Relaxed structures: In2Ga3Al3N8

The Al and Ga atoms of In2Ga3Al3N8 were arranged in different patterns on the sites that they share. All patterns used one cell of 16 atoms with 6 of these sites, and the atoms and the lattice relaxed.

In2Ga3Al3N8 (Pm), Pm order with 60% unlike pairs, relaxed in r2SCAN (VASP):
{"group": "Pm", "cell": {"a": 5.605, "b": 3.238, "c": 10.606, "beta": 90.02}, "sites": [["Al", "1a", 0.6674, 0, 0.7365], ["Al", "1a", 0.9997, 0, 0.4977], ["Al", "1b", 0.1655, 0.5, 0.2625], ["Ga", "1a", 0.6672, 0, 0.2607], ["Ga", "1b", 0.1654, 0.5, 0.7357], ["Ga", "1b", 0.5011, 0.5, 0.4995], ["In", "1a", 0.0021, 0, 0.9993], ["In", "1b", 0.4978, 0.5, 0.9965], ["N", "1a", 0.0068, 0, 0.3191], ["N", "1a", 0.6662, 0, 0.0796], ["N", "1a", 0.6752, 0, 0.5583], ["N", "1a", 0.9929, 0, 0.794], ["N", "1b", 0.1586, 0.5, 0.5519], ["N", "1b", 0.1671, 0.5, 0.0862], ["N", "1b", 0.4933, 0.5, 0.3165], ["N", "1b", 0.507, 0.5, 0.7898]]}

In2Ga3Al3N8 (Pm), Pm order with 60% unlike pairs, relaxed in PBEsol (VASP):
{"group": "Pm", "cell": {"a": 5.599, "b": 3.236, "c": 10.597, "beta": 90.02}, "sites": [["Al", "1a", 0.6667, 0, 0.7369], ["Al", "1a", 0.9997, 0, 0.4981], ["Al", "1b", 0.1656, 0.5, 0.2624], ["Ga", "1a", 0.6676, 0, 0.2605], ["Ga", "1b", 0.1653, 0.5, 0.736], ["Ga", "1b", 0.5012, 0.5, 0.4994], ["In", "1a", 0.0022, 0, 0.9988], ["In", "1b", 0.4981, 0.5, 0.9963], ["N", "1a", 0.0061, 0, 0.3189], ["N", "1a", 0.6664, 0, 0.0795], ["N", "1a", 0.6739, 0, 0.5581], ["N", "1a", 0.9935, 0, 0.794], ["N", "1b", 0.1597, 0.5, 0.5523], ["N", "1b", 0.1671, 0.5, 0.0855], ["N", "1b", 0.4946, 0.5, 0.3164], ["N", "1b", 0.5057, 0.5, 0.7904]]}

In2Ga3Al3N8 (Pm), Pm order with 67% unlike pairs, relaxed in r2SCAN (VASP):
{"group": "Pm", "cell": {"a": 5.604, "b": 3.238, "c": 10.608, "beta": 90.03}, "sites": [["Al", "1b", 0.167, 0.5, 0.2606], ["Al", "1b", 0.1676, 0.5, 0.736], ["Al", "1b", 0.499, 0.5, 0.4984], ["Ga", "1a", 0.0022, 0, 0.4986], ["Ga", "1a", 0.6662, 0, 0.7351], ["Ga", "1a", 0.6665, 0, 0.2611], ["In", "1a", 0.0028, 0, 0.9991], ["In", "1b", 0.4986, 0.5, 0.9991], ["N", "1a", 0.0081, 0, 0.2061], ["N", "1a", 0.0082, 0, 0.6823], ["N", "1a", 0.66, 0, 0.4454], ["N", "1a", 0.6677, 0, 0.9168], ["N", "1b", 0.1666, 0.5, 0.9116], ["N", "1b", 0.1743, 0.5, 0.4383], ["N", "1b", 0.4924, 0.5, 0.204], ["N", "1b", 0.4925, 0.5, 0.6764]]}

In2Ga3Al3N8 (Pm), Pm order with 67% unlike pairs, relaxed in PBEsol (VASP):
{"group": "Pm", "cell": {"a": 5.598, "b": 3.236, "c": 10.599, "beta": 90.03}, "sites": [["Al", "1b", 0.1666, 0.5, 0.2602], ["Al", "1b", 0.1675, 0.5, 0.7358], ["Al", "1b", 0.4996, 0.5, 0.498], ["Ga", "1a", 0.0022, 0, 0.4985], ["Ga", "1a", 0.6662, 0, 0.7355], ["Ga", "1a", 0.6667, 0, 0.2608], ["In", "1a", 0.0025, 0, 0.9995], ["In", "1b", 0.4986, 0.5, 0.9995], ["N", "1a", 0.007, 0, 0.2057], ["N", "1a", 0.0071, 0, 0.682], ["N", "1a", 0.6613, 0, 0.4448], ["N", "1a", 0.6675, 0, 0.9169], ["N", "1b", 0.1664, 0.5, 0.9122], ["N", "1b", 0.1735, 0.5, 0.4386], ["N", "1b", 0.4935, 0.5, 0.204], ["N", "1b", 0.4937, 0.5, 0.6768]]}

In2Ga3Al3N8 (Pm), Pm order with 53% unlike pairs, relaxed in r2SCAN (VASP):
{"group": "Pm", "cell": {"a": 5.607, "b": 3.237, "c": 10.601, "beta": 90.04}, "sites": [["Al", "1a", 0.0022, 0, 0.4981], ["Al", "1b", 0.1655, 0.5, 0.7346], ["Al", "1b", 0.1658, 0.5, 0.2615], ["Ga", "1a", 0.6676, 0, 0.2602], ["Ga", "1a", 0.6691, 0, 0.7364], ["Ga", "1b", 0.4991, 0.5, 0.4986], ["In", "1a", 0.0038, 0, 0.9994], ["In", "1b", 0.497, 0.5, 0.9989], ["N", "1a", 0.0085, 0, 0.6769], ["N", "1a", 0.0092, 0, 0.2057], ["N", "1a", 0.6686, 0, 0.918], ["N", "1a", 0.6749, 0, 0.4437], ["N", "1b", 0.1588, 0.5, 0.4401], ["N", "1b", 0.1653, 0.5, 0.9105], ["N", "1b", 0.4914, 0.5, 0.2047], ["N", "1b", 0.4932, 0.5, 0.6816]]}

In2Ga3Al3N8 (Pm), Pm order with 53% unlike pairs, relaxed in PBEsol (VASP):
{"group": "Pm", "cell": {"a": 5.601, "b": 3.235, "c": 10.593, "beta": 90.03}, "sites": [["Al", "1a", 0.0018, 0, 0.4979], ["Al", "1b", 0.1654, 0.5, 0.7346], ["Al", "1b", 0.166, 0.5, 0.2611], ["Ga", "1a", 0.6675, 0, 0.2599], ["Ga", "1a", 0.6691, 0, 0.7365], ["Ga", "1b", 0.4991, 0.5, 0.4985], ["In", "1a", 0.0036, 0, 0.9998], ["In", "1b", 0.4975, 0.5, 0.9992], ["N", "1a", 0.0074, 0, 0.6773], ["N", "1a", 0.0082, 0, 0.2055], ["N", "1a", 0.6686, 0, 0.9179], ["N", "1a", 0.6735, 0, 0.4432], ["N", "1b", 0.1597, 0.5, 0.4403], ["N", "1b", 0.1655, 0.5, 0.9113], ["N", "1b", 0.4927, 0.5, 0.2044], ["N", "1b", 0.4943, 0.5, 0.6815]]}

In2Ga3Al3N8 (Pm), Pm order with 43% unlike pairs, relaxed in r2SCAN (VASP):
{"group": "Pm", "cell": {"a": 5.608, "b": 3.238, "c": 10.601, "beta": 90.01}, "sites": [["Al", "1a", 0.667, 0, 0.2625], ["Al", "1a", 0.9994, 0, 0.4972], ["Al", "1b", 0.5014, 0.5, 0.4959], ["Ga", "1a", 0.6665, 0, 0.7343], ["Ga", "1b", 0.1666, 0.5, 0.2621], ["Ga", "1b", 0.1675, 0.5, 0.7341], ["In", "1a", 0.0001, 0, 0.9996], ["In", "1b", 0.5013, 0.5, 0.0014], ["N", "1a", 0.6662, 0, 0.9159], ["N", "1a", 0.6673, 0, 0.4411], ["N", "1a", 0.9923, 0, 0.2054], ["N", "1a", 0.9999, 0, 0.6749], ["N", "1b", 0.1668, 0.5, 0.446], ["N", "1b", 0.1684, 0.5, 0.9163], ["N", "1b", 0.5008, 0.5, 0.6738], ["N", "1b", 0.5084, 0.5, 0.2082]]}

In2Ga3Al3N8 (Pm), Pm order with 43% unlike pairs, relaxed in PBEsol (VASP):
{"group": "Pm", "cell": {"a": 5.604, "b": 3.236, "c": 10.589, "beta": 90.01}, "sites": [["Al", "1a", 0.6668, 0, 0.2619], ["Al", "1a", 0.9994, 0, 0.4969], ["Al", "1b", 0.5014, 0.5, 0.4958], ["Ga", "1a", 0.6666, 0, 0.7346], ["Ga", "1b", 0.1667, 0.5, 0.2617], ["Ga", "1b", 0.1676, 0.5, 0.7345], ["In", "1a", 0.0001, 0, 0.9998], ["In", "1b", 0.5012, 0.5, 0.0014], ["N", "1a", 0.0001, 0, 0.6755], ["N", "1a", 0.6663, 0, 0.916], ["N", "1a", 0.6672, 0, 0.4411], ["N", "1a", 0.9934, 0, 0.2052], ["N", "1b", 0.1669, 0.5, 0.4455], ["N", "1b", 0.1682, 0.5, 0.9164], ["N", "1b", 0.5009, 0.5, 0.6746], ["N", "1b", 0.5073, 0.5, 0.2077]]}
